Relaxed structures: SnSi

Films of SnSi with (100) faces were cut to different thicknesses. Hydrogen caps every broken bond. Indices refer to the conventional cell of the ordered crystal (Pmma). The in-plane lattice was held at the bulk's, and all atoms relaxed.

The (100) surface of SnSi (Pmma), 4.2 Å film, hydrogen-capped, relaxed in PBE (GPAW):
8
Lattice="4.2938 0 0 0 6.1069 0 0 0 17.7468" pbc="T T F"
H 2.147 2.315 6.325
H 0 5.613 6.718
Sn 2.147 3.215 7.807
Si 0 4.683 7.903
Si 0 6.004 9.844
Sn 2.147 1.365 9.939
H 0 5.074 11.029
H 2.147 2.265 11.422

The (100) surface of SnSi (Pmma), 6.3 Å film, hydrogen-capped, relaxed in PBE (GPAW):
10
Lattice="4.2938 0 0 0 6.1069 0 0 0 19.8528" pbc="T T F"
H 2.147 2.299 6.227
H 0 5.559 6.81
Sn 2.147 3.108 7.762
Si 0 4.578 7.956
Sn 2.147 1.274 9.926
Si 0 5.871 9.926
Si 0 4.578 11.897
Sn 2.147 3.108 12.091
H 0 5.559 13.043
H 2.147 2.299 13.626

The (100) surface of SnSi (Pmma), 8.4 Å film, hydrogen-capped, relaxed in PBE (GPAW):
12
Lattice="4.2938 0 0 0 6.1069 0 0 0 21.9589" pbc="T T F"
H 2.147 2.486 6.163
H 0 5.704 6.886
Sn 2.147 3.23 7.731
Si 0 4.688 8.003
Sn 2.147 1.388 9.88
Si 0 5.982 9.982
Si 0 4.705 11.977
Sn 2.147 3.192 12.079
Si 0 5.999 13.956
Sn 2.147 1.35 14.228
H 0 4.983 15.073
H 2.147 2.094 15.796

The (100) surface of SnSi (Pmma), 10.5 Å film, hydrogen-capped, relaxed in PBE (GPAW):
14
Lattice="4.2938 0 0 0 6.1069 0 0 0 24.065" pbc="T T F"
H 2.147 2.437 6.124
H 0 5.62 6.945
Sn 2.147 3.132 7.714
Si 0 4.581 8.041
Sn 2.147 1.273 9.843
Si 0 5.875 10.026
Sn 2.147 3.074 12.032
Si 0 4.592 12.032
Si 0 5.875 14.039
Sn 2.147 1.273 14.222
Si 0 4.581 16.024
Sn 2.147 3.132 16.351
H 0 5.62 17.12
H 2.147 2.437 17.941
